Orthorhombic Sr4MnWO8 from first principles

The starting structure is that of Sr4FeMoO8 (Cmmm), with Fe replaced by Mn, and Mo replaced by W.

Method
VASP relaxed the atoms and the lattice in PBE+U, with PBE PAW potentials (O, Mn_pv, Sr_sv, W_sv), a 520 eV cutoff, Gaussian smearing of 0.05 eV, U = 3.9 eV on Mn d, U = 6.2 eV on W d and 4×3×3 k-points along the computed cell's own vectors. r2SCAN was run once at that geometry, with no U, from the same starting spins. The spins are collinear and spin–orbit coupling is left out, so no moment has an orbital part. An atom's moment is the part within a sphere round it, so the atoms' moments needn't add up to the cell's. In a test, such moments on V to Ni lay typically 0.2 to 0.4 μB from measured ordered moments. In a test, a search of spin orders like the one below ended with antiparallel spins for three in four known antiferromagnets, and with parallel ones for seven in eight ferromagnets.

Computing times, on virtual CPUs of a shared server
Method | k-points | Work | Runs | Total CPU time
PBE+U (VASP) | 4×3×3 | 1 cell of 28 atoms, relaxed | 8 | 4.6 h
r2SCAN (VASP) | 4×3×3 | 1 cell of 28 atoms, fixed geometry | 1 | 64 min
A total includes any relaxation, mostly from another method's geometry, and further runs for band edges, spin states, other properties or references, whose cells and meshes can differ.

A machine-learned potential finds that the relaxed structure, once disturbed, distorts and gains about 5 meV per atom or more. The PBE+U formation energy is against the pure elements, each relaxed by the same method but with no U on Mn or W. It includes the fitted corrections of Wang et al. (2021) that the Materials Project uses: −0.687 eV for each O, −1.668 eV for each Mn and −4.438 eV for each W. In a test on known compounds, such values lay typically 0.05 eV per atom from measured enthalpies, and over 0.18 in one case of ten. It doesn't show whether the crystal is stable against other compounds.

Results
Net spin moment of the 28-atom cell: PBE+U gives 0.00 μB, r2SCAN gives 0.00 μB
Formation energy: PBE+U gives −2.826 eV/atom
Volume: PBE+U gives 15.05 Å³ per atom

In PBE+U the state given has antiparallel spins that cancel, and a gap at the computed k-points. Its spins started with sizes of 5 μB on Mn. The cell was doubled to hold this order. The crystal was first relaxed from a start with parallel spins, and two other patterns of signs were then tried at that geometry. The lower lay 4 meV per atom of Mn below the first state, so it was relaxed in its turn and is the one given. The first had parallel spins, with a net moment of 10.00 μB for this cell. So small a difference leaves the true order open. The relaxation kept the symmetry of the atoms and their starting spins. Any distortions of under 0.02 Å were then averaged out.

Structure
The crystal is orthorhombic (Cmmm). Its 28-atom cell in POSCAR format:
Sr4MnWO8
1.0
-2.8593 6.4172 0
-5.7185 0 -5.7427
-5.7185 0 5.7427
O Mn Sr W
16 2 8 2
Direct
0.6611 0.5847 0.5847
0.6869 0.5783 0.0783
0.3131 0.4217 0.9217
0.3389 0.9153 0.9153
0 0.7367 0.0024
0 0.2633 0.9976
0 0.5024 0.2367
0 0.4976 0.7633
0.6611 0.0847 0.0847
0.6869 0.0783 0.5783
0.3131 0.9217 0.4217
0.3389 0.4153 0.4153
0 0.2367 0.5024
0 0.7633 0.4976
0 0.0024 0.7367
0 0.9976 0.2633
0 0 0
0 0.5 0.5
0.296 0.676 0.676
0.2911 0.6772 0.1772
0.7089 0.3228 0.8228
0.704 0.824 0.824
0.296 0.176 0.176
0.2911 0.1772 0.6772
0.7089 0.8228 0.3228
0.704 0.324 0.324
0 0.5 0
0 0 0.5

Spin moments in μB, in the same order of atoms:
PBE+U: −0.03 0.00 0.00 0.03 0.01 0.01 −0.01 −0.01 0.03 0.00 0.00 −0.03 −0.01 −0.01 0.01 0.01 4.57 −4.57 0.00 0.00 0.00 0.00 0.00 0.00 0.00 0.00 0.00 0.00
r2SCAN: −0.05 0.00 0.00 0.05 0.02 0.02 −0.02 −0.02 0.05 0.00 0.00 −0.05 −0.02 −0.02 0.02 0.02 4.44 −4.44 0.00 0.00 0.00 0.00 0.00 0.00 0.00 0.00 0.00 0.00